Relaxed structures: Ca2Pd6Sn

One point defect at a time was put into Ca2Pd6Sn: Pd vacancy; Ca-on-Pd antisite; O interstitial. The perfect cell has 27 atoms. Its lattice was held, and the atoms relaxed.

Ca2Pd6Sn (P-3), relaxed in r2SCAN:
{"group": "P-3", "cell": {"a": 5.725, "c": 6.009}, "sites": [["Ca", "2d", "1/3", "2/3", 0.8312], ["Pd", "6g", 0.1743, 0.3492, 0.321], ["Sn", "1a", 0, 0, 0]]}

Ca2Pd6Sn (P-3), relaxed in PBEsol:
{"group": "P-3", "cell": {"a": 5.673, "c": 5.975}, "sites": [["Ca", "2d", "1/3", "2/3", 0.1699], ["Pd", "6g", 0.1744, 0.8252, 0.6775], ["Sn", "1a", 0, 0, 0]]}

Ca2Pd6Sn (P-3), relaxed in r2SCAN+D3(BJ)-ATM:
{"group": "P-3", "cell": {"a": 5.702, "c": 5.985}, "sites": [["Ca", "2d", "1/3", "2/3", 0.8324], ["Pd", "6g", 0.1744, 0.3494, 0.3211], ["Sn", "1a", 0, 0, 0]]}

A neutral Pd vacancy in Ca2Pd6Sn (P-3), 27-atom cell, relaxed in r2SCAN:
26
Lattice="5.7249 0 6.0089 -2.8625 4.9579 6.0089 -2.8625 -4.9579 6.0089" pbc="T T T"
Pd -1.495 -0.856 4.048
Pd 0.011 1.752 4.047
Pd 1.45 -0.899 4.051
Sn -0.004 0.026 6
Ca 2.865 -1.667 7.005
Ca -2.857 -1.643 7.003
Ca 0.051 3.279 7.126
Pd -1.375 -4.105 7.884
Pd -0.015 -1.722 7.938
Pd 1.539 0.862 7.938
Pd 4.266 0.858 7.893
Pd -2.862 3.226 7.866
Pd -1.51 0.861 7.953
Pd 2.819 -3.179 10.091
Pd -1.504 -0.868 10.111
Pd 1.489 -0.822 10.104
Pd -0.002 1.707 10.114
Pd 1.299 4.096 10.099
Ca -0.012 -3.307 11.015
Ca -2.879 1.633 10.968
Ca 2.881 1.672 10.972
Sn -0.001 -0.026 12.066
Pd 1.48 0.848 14.034
Pd -1.505 0.87 13.965
Pd 0.059 -1.713 14.065
Sn 0.038 -0.018 17.934

A neutral Pd vacancy in Ca2Pd6Sn (P-3), 27-atom cell, relaxed in PBEsol:
26
Lattice="5.673 0 5.9747 -2.8365 4.913 5.9747 -2.8365 -4.913 5.9747" pbc="T T T"
Pd 1.432 -0.889 4.015
Pd -1.487 -0.841 4.008
Pd -0.004 1.742 4.002
Sn -0.004 0.034 5.961
Ca 2.838 -1.654 6.972
Ca -2.827 -1.629 6.961
Ca 0.056 3.25 7.104
Pd -1.365 -4.067 7.845
Pd 4.235 0.841 7.829
Pd -2.841 3.195 7.825
Pd -0.018 -1.701 7.9
Pd -1.491 0.856 7.916
Pd 1.529 0.857 7.902
Pd 2.787 -3.143 10.031
Pd -1.496 -0.855 10.049
Pd 1.465 -0.814 10.039
Pd 1.279 4.06 10.037
Pd -0.005 1.689 10.055
Ca -0.016 -3.278 10.943
Ca -2.851 1.625 10.901
Ca 2.85 1.652 10.902
Sn -5.605 -0.037 11.836
Sn 0.001 -0.032 12.008
Pd -1.493 0.865 13.898
Pd 0.077 -1.697 14.017
Pd 1.469 0.83 13.982

A neutral Pd vacancy in Ca2Pd6Sn (P-3), 27-atom cell, relaxed in r2SCAN+D3(BJ)-ATM:
26
Lattice="5.7022 0 5.9854 -2.8511 4.9383 5.9854 -2.8511 -4.9383 5.9854" pbc="T T T"
Pd 1.444 -0.896 4.031
Pd -1.492 -0.848 4.026
Pd -0.011 1.76 4.025
Sn -0.002 0.034 5.972
Ca 2.853 -1.662 6.971
Ca -2.842 -1.638 6.963
Ca 0.054 3.267 7.095
Pd 4.255 0.848 7.844
Pd -2.852 3.209 7.832
Pd -1.371 -4.086 7.855
Pd -0.019 -1.71 7.908
Pd -1.501 0.857 7.924
Pd 1.538 0.861 7.907
Pd 2.809 -3.163 10.052
Pd -1.515 -0.859 10.078
Pd 1.479 -0.82 10.065
Pd -0.004 1.698 10.079
Pd 1.291 4.077 10.059
Ca -2.866 1.631 10.936
Ca 2.865 1.662 10.94
Ca -0.015 -3.294 10.972
Sn -5.644 -0.031 11.864
Sn -0.002 -0.033 12.026
Pd -1.502 0.872 13.914
Pd 0.077 -1.709 14.028
Pd 1.479 0.834 13.992

A neutral Ca-on-Pd antisite in Ca2Pd6Sn (P-3), 27-atom cell, relaxed in r2SCAN:
27
Lattice="5.7249 0 6.0089 -2.8625 4.9579 6.0089 -2.8625 -4.9579 6.0089" pbc="T T T"
Pd -1.463 -0.872 4.086
Pd 1.508 -0.87 4.117
Pd 0.062 1.678 4.088
Sn -0.019 0.034 6.053
Sn 5.627 0.051 6.097
Ca -2.811 -1.693 6.769
Ca 2.847 -1.582 7.046
Ca -0.034 3.27 7.152
Pd -1.337 -4.087 7.938
Pd 0.001 -1.748 7.935
Pd -1.587 0.81 7.985
Pd 1.482 0.822 7.985
Pd 4.195 0.965 8.029
Pd -2.815 3.255 7.969
Ca -4.166 -0.88 9.671
Pd 2.915 -3.242 10.116
Pd -1.427 -0.916 10.074
Pd 1.526 -0.883 10.1
Pd -0.002 1.732 10.093
Pd 1.38 4.059 10.13
Ca 0.015 -3.33 10.983
Ca 2.792 1.547 11.097
Ca -2.766 1.766 11.145
Sn -0.038 0.002 12.009
Pd 1.46 1.035 13.84
Pd -0.151 -1.784 13.86
Pd -1.469 0.86 13.988

A neutral Ca-on-Pd antisite in Ca2Pd6Sn (P-3), 27-atom cell, relaxed in PBEsol:
27
Lattice="5.673 0 5.9747 -2.8365 4.913 5.9747 -2.8365 -4.913 5.9747" pbc="T T T"
Pd -1.454 -0.865 4.059
Pd 1.491 -0.863 4.083
Pd 0.072 1.658 4.06
Sn -0.018 0.029 6.019
Sn 5.572 0.052 6.055
Ca -2.79 -1.673 6.747
Ca 2.821 -1.571 7.012
Ca -0.034 3.24 7.115
Pd -1.33 -4.052 7.896
Pd 0.001 -1.735 7.895
Pd -1.569 0.812 7.944
Pd 1.471 0.819 7.944
Pd -2.796 3.227 7.928
Pd 4.158 0.951 7.991
Ca -4.117 -0.88 9.634
Pd 2.881 -3.209 10.048
Pd -1.404 -0.907 10.008
Pd 1.51 -0.873 10.034
Pd -0.003 1.717 10.025
Pd 1.362 4.025 10.06
Ca 0.018 -3.3 10.92
Ca 2.769 1.536 11.023
Ca -2.747 1.746 11.068
Sn -0.036 0.006 11.94
Pd -0.141 -1.758 13.792
Pd 1.446 1.016 13.775
Pd -1.461 0.85 13.913

A neutral Ca-on-Pd antisite in Ca2Pd6Sn (P-3), 27-atom cell, relaxed in r2SCAN+D3(BJ)-ATM:
27
Lattice="5.7022 0 5.9854 -2.8511 4.9383 5.9854 -2.8511 -4.9383 5.9854" pbc="T T T"
Pd -1.459 -0.87 4.067
Pd 1.503 -0.867 4.102
Pd 0.059 1.675 4.074
Sn -0.021 0.032 6.029
Sn 5.611 0.049 6.07
Ca -2.802 -1.685 6.744
Ca 2.837 -1.576 7.008
Ca -0.033 3.257 7.11
Pd -1.331 -4.071 7.91
Pd 0.001 -1.742 7.907
Pd -2.801 3.241 7.938
Pd -1.581 0.808 7.956
Pd 1.478 0.817 7.953
Pd 4.18 0.96 7.995
Ca -4.149 -0.877 9.632
Pd -1.426 -0.913 10.038
Pd 2.901 -3.227 10.075
Pd 1.52 -0.88 10.061
Pd -0.001 1.727 10.051
Pd 1.373 4.044 10.089
Ca 0.015 -3.317 10.951
Ca 2.784 1.545 11.056
Ca -2.758 1.754 11.105
Sn -0.036 0.004 11.962
Pd -0.151 -1.777 13.807
Pd 1.454 1.033 13.788
Pd -1.466 0.858 13.934

A neutral O interstitial in Ca2Pd6Sn (P-3), 27-atom cell, relaxed in r2SCAN:
28
Lattice="5.7249 0 6.0089 -2.8625 4.9579 6.0089 -2.8625 -4.9579 6.0089" pbc="T T T"
Pd -1.521 -0.91 4.039
Pd 1.457 -0.897 4.008
Pd -0.046 1.729 4.009
Sn -0.018 -0.004 5.931
Ca -0.043 3.292 6.942
Ca -2.854 -1.652 6.971
Ca 2.815 -1.691 6.97
Pd -1.393 -4.117 7.876
Pd -0.013 -1.743 7.869
Pd 1.385 0.81 7.925
Pd -1.517 0.876 7.864
Pd -2.906 3.193 7.881
Pd 4.136 0.716 7.956
Pd 2.878 -3.265 10.005
Pd -4.246 -0.875 10.026
Pd -1.525 -0.862 10.023
Pd 1.499 -0.88 10.031
Pd -0.042 1.737 10.042
Pd 1.316 4.081 10.052
Ca -0.05 -3.317 10.797
Ca -2.888 1.623 10.962
Ca 2.829 1.633 10.96
Sn -0.038 0.007 11.956
Sn 2.849 4.922 11.961
O 1.029 -2.712 12.569
Pd -1.542 0.845 13.899
Pd 1.475 0.84 13.873
Pd -0.163 -1.728 13.962

A neutral O interstitial in Ca2Pd6Sn (P-3), 27-atom cell, relaxed in PBEsol:
28
Lattice="5.673 0 5.9747 -2.8365 4.913 5.9747 -2.8365 -4.913 5.9747" pbc="T T T"
Pd -1.51 -0.895 4.007
Pd 1.44 -0.893 3.977
Pd -0.048 1.712 3.981
Sn -0.017 -0.004 5.903
Ca 2.788 -1.676 6.932
Ca -2.816 -1.63 6.948
Ca -0.044 3.262 6.91
Pd -1.383 -4.082 7.841
Pd -0.01 -1.731 7.834
Pd -1.505 0.874 7.83
Pd -2.886 3.171 7.84
Pd 4.103 0.729 7.913
Pd 1.381 0.807 7.89
Pd 2.845 -3.228 9.94
Pd -4.208 -0.865 9.966
Pd -1.514 -0.855 9.953
Pd 1.482 -0.878 9.966
Pd -0.042 1.715 9.98
Pd 1.302 4.037 9.981
Ca -0.06 -3.295 10.724
Ca -2.863 1.609 10.894
Ca 2.803 1.619 10.897
Sn -0.036 -0.006 11.888
Sn 2.815 4.887 11.889
O 1.022 -2.686 12.49
Pd -1.524 0.831 13.826
Pd 1.459 0.833 13.804
Pd -0.138 -1.721 13.89

A neutral O interstitial in Ca2Pd6Sn (P-3), 27-atom cell, relaxed in r2SCAN+D3(BJ)-ATM:
28
Lattice="5.7022 0 5.9854 -2.8511 4.9383 5.9854 -2.8511 -4.9383 5.9854" pbc="T T T"
Pd -1.516 -0.907 4.024
Pd 1.45 -0.898 3.991
Pd -0.049 1.724 3.992
Sn -0.017 -0.003 5.908
Ca 2.804 -1.685 6.934
Ca -2.836 -1.641 6.944
Ca -0.043 3.28 6.908
Pd -1.388 -4.099 7.847
Pd -0.011 -1.737 7.839
Pd -1.511 0.875 7.835
Pd -2.896 3.18 7.849
Pd 4.118 0.716 7.927
Pd 1.384 0.809 7.893
Pd 2.865 -3.25 9.966
Pd -4.23 -0.871 9.989
Pd -1.521 -0.859 9.983
Pd 1.493 -0.877 9.99
Pd -0.041 1.727 10.004
Pd 1.308 4.063 10.013
Ca -0.057 -3.308 10.75
Ca -2.876 1.616 10.928
Ca 2.818 1.627 10.925
Sn -0.036 0.001 11.911
Sn 2.833 4.906 11.916
O 1.029 -2.697 12.509
Pd -1.536 0.841 13.845
Pd 1.47 0.837 13.82
Pd -0.159 -1.725 13.911
